Au2Ag7PdSn2 (Cm)

This crystal was modelled from AuAg4Sn (Amm2) by replacing 12.5% of the Ag by Pd in an ordered pattern.

Structure relaxed by PBEsol in our DFT code. Relaxed separately: the hybrid HSE06 (our DFT code) and the machine-learned potential MACE-MPA-0.

Computing times, on virtual CPUs of a shared AMD EPYC server
Method | k-points | One run
PBEsol (our DFT code) | 6×6×4 | 1.9 min on 1 CPU
r2SCAN (VASP) | 6×6×4 | not given
MS-PBEl (VASP) | 6×6×4 | not given
HSE06 (our DFT code) | 6×6×4 | 3.6 min on 8 CPUs
MACE-MPA-0 | n/a | under 1 s on 1 CPU
One run is the wall time to compute the 12-atom cell from scratch, at fixed geometry with those k-points, plus any analysis of its bands, orbitals and charges, which differs between methods.

HSE06 tends to make a metal's bands too wide and its moments too large, so a GGA is often nearer to measurement. The density of states is a broadened average over interpolated bands, and can be 20% or more from the value at the Fermi level itself.

The crystal is monoclinic (Cm). Its primitive cell in POSCAR format:
Au2Ag7PdSn2
1.0
4.6274 3.068 -0.0043
-4.6274 3.068 -0.0043
0 -1.5448 7.3756
Pd Ag Sn Au
1 7 2 2
Direct
0.0034 0.0034 0.0146
0.5016 0.5016 0.0025
0.835 0.835 0.3452
0.3378 0.3378 0.3498
0.1913 0.6914 0.7646
0.6914 0.1913 0.7646
0.3593 0.8611 0.4414
0.8611 0.3593 0.4414
0.026 0.5246 0.1005
0.5246 0.026 0.1005
0.1645 0.1645 0.676
0.6728 0.6728 0.6742

Formation energy (eV/atom): PBEsol gives −0.076, HSE06 gives −0.083, MACE-MPA-0 gives −0.062
Volume per atom (Å³): PBEsol gives 17.45, HSE06 gives 18.24, MACE-MPA-0 gives 18.72
Bulk modulus (GPa): MACE-MPA-0 gives 78
Density of states within 0.4 eV of E_F (states/eV per atom): PBEsol gives 0.29, HSE06 gives 0.25

It has no band gap in PBEsol. It has none in HSE06 either.

At 0 K, MACE-MPA-0 finds no imaginary vibration in a supercell of 48 atoms. Its PBEsol energy of mixing from AuAg4Sn and AuPd4Sn in the Amm2 structure is −20 meV/atom.